Relaxed structures: Co4GeSi3

The amount of Pt in Co4GeSi3 was varied, by putting it in place of one Co atom (next to 6 Co, 1 Ge and 6 Si) in cells of 32, 16 and 8 atoms. In each cell the atoms and the lattice relaxed.

Pt substituting for Co (next to 6 Co, 1 Ge and 6 Si) in Co4GeSi3 (R3), 6.25% Pt, relaxed in PBEsol (Quantum ESPRESSO):
{"group": "R3", "cell": {"a": 12.565, "c": 7.776}, "sites": [["Co", "9b", 0.0001, 0.4999, 0.6477], ["Co", "9b", 0.0469, 0.2033, 0.4461], ["Co", "9b", 0.0475, 0.7027, 0.4495], ["Co", "9b", 0.1329, 0.012, 0.1154], ["Co", "9b", 0.1548, 0.4518, 0.4522], ["Ge", "3a", 0, 0, 0.3312], ["Ge", "9b", 0.0028, 0.5011, 0.3429], ["Pt", "3a", 0, 0, 0.6485], ["Si", "9b", 0.0211, 0.8822, 0.8963], ["Si", "9b", 0.0215, 0.386, 0.8854], ["Si", "9b", 0.031, 0.8117, 0.2207], ["Si", "9b", 0.1847, 0.7268, 0.2172]]}

Pt substituting for Co (next to 6 Co, 1 Ge and 6 Si) in Co4GeSi3 (R3), 12.5% Pt, spin-polarized, relaxed in PBEsol (Quantum ESPRESSO):
{"group": "R3", "cell": {"a": 6.316, "c": 15.687}, "sites": [["Co", "3a", 0, 0, 0.3243], ["Co", "9b", 0.0952, 0.4028, 0.2244], ["Co", "9b", 0.0954, 0.4037, 0.7235], ["Ge", "3a", 0, 0, 0.1707], ["Ge", "3a", 0, 0, 0.6662], ["Pt", "3a", 0, 0, 0.8251], ["Si", "9b", 0.0335, 0.7793, 0.4425], ["Si", "9b", 0.0427, 0.7648, 0.9476]]}

Pt substituting for Co (next to 6 Co, 1 Ge and 6 Si) in Co4GeSi3 (R3), 25% Pt, relaxed in PBEsol (Quantum ESPRESSO):
{"group": "R3", "cell": {"a": 6.386, "c": 7.99}, "sites": [["Co", "9b", 0.0963, 0.6946, 0.554], ["Ge", "3a", 0, 0, 0.6699], ["Pt", "3a", 0, 0, 0.3519], ["Si", "9b", 0.03, 0.2609, 0.1054]]}
